Magnetic moments of Fe3NiSb12 (R-3)

The starting structure is that of Co3NiSb12 (R-3), with Co replaced by Fe.

VASP relaxed the atoms and the lattice in PBE, with PBE PAW potentials (Fe_pv, Ni_pv, Sb), a 520 eV cutoff, Gaussian smearing of 0.1 eV and 4×4×4 k-points along the computed cell's own vectors. The spins are collinear and spin–orbit coupling is left out, so no moment has an orbital part. An atom's moment is the part within a sphere round it, so the atoms' moments needn't add up to the cell's. In a test, such moments on V to Ni lay typically 0.2 to 0.4 μB from measured ordered moments.

Computing times, on virtual CPUs of a shared server
Method | k-points | Work | Runs | Total CPU time
PBE (VASP) | 4×4×4 | 1 cell of 16 atoms, relaxed | 3 | 8 h
A total includes any relaxation, mostly from another method's geometry, and further runs for band edges, spin states, other properties or references, whose cells and meshes can differ.

The PBE formation energy is against the pure elements, each relaxed by the same method, and has no fitted corrections. In a test on known compounds, such values lay typically 0.05 eV per atom from measured enthalpies, and over 0.18 in one case of ten. It doesn't show whether the crystal is stable against other compounds.

The crystal is trigonal (R-3). Its 16-atom cell in extended XYZ format, in Å:
16
Lattice="6.4695 3.7351 2.6514 -6.4695 3.7351 2.6514 0 -7.4703 2.6514" pbc="T T T"
Fe 0 -3.735 1.326
Fe 3.235 1.868 1.326
Fe -3.235 1.868 1.326
Ni 0 0 3.977
Sb 4.329 1.302 3.552
Sb -4.329 -1.302 4.402
Sb -2.189 -0.056 2.605
Sb 2.189 0.056 5.35
Sb -1.037 -4.4 3.552
Sb 1.037 4.4 4.402
Sb 1.046 1.923 2.605
Sb -1.046 -1.923 5.35
Sb -3.292 3.098 3.552
Sb 3.292 -3.098 4.402
Sb 1.143 -1.867 2.605
Sb -1.143 1.867 5.35

Spin moments in μB, in the same order of atoms:
PBE: 0.69 0.69 0.69 −0.06 −0.01 −0.01 0.00 0.00 −0.01 −0.01 0.00 0.00 −0.01 −0.01 0.00 0.00

Net spin moment of the 16-atom cell: PBE gives 1.96 μB
Formation energy: PBE gives −0.081 eV/atom
Volume: PBE gives 24.03 Å³ per atom

In PBE the state given has parallel spins, and no gap or one of under 0.1 eV. Its spins started with sizes of 3 μB on Fe and 1.5 μB on Ni. The crystal was first relaxed from a start with parallel spins, and one other pattern of signs was then tried at that geometry. That ended with much the same moments as the first. An order that wasn't tried may lie lower. The relaxation kept the symmetry of the atoms and their starting spins. Any distortions of under 0.02 Å were then averaged out.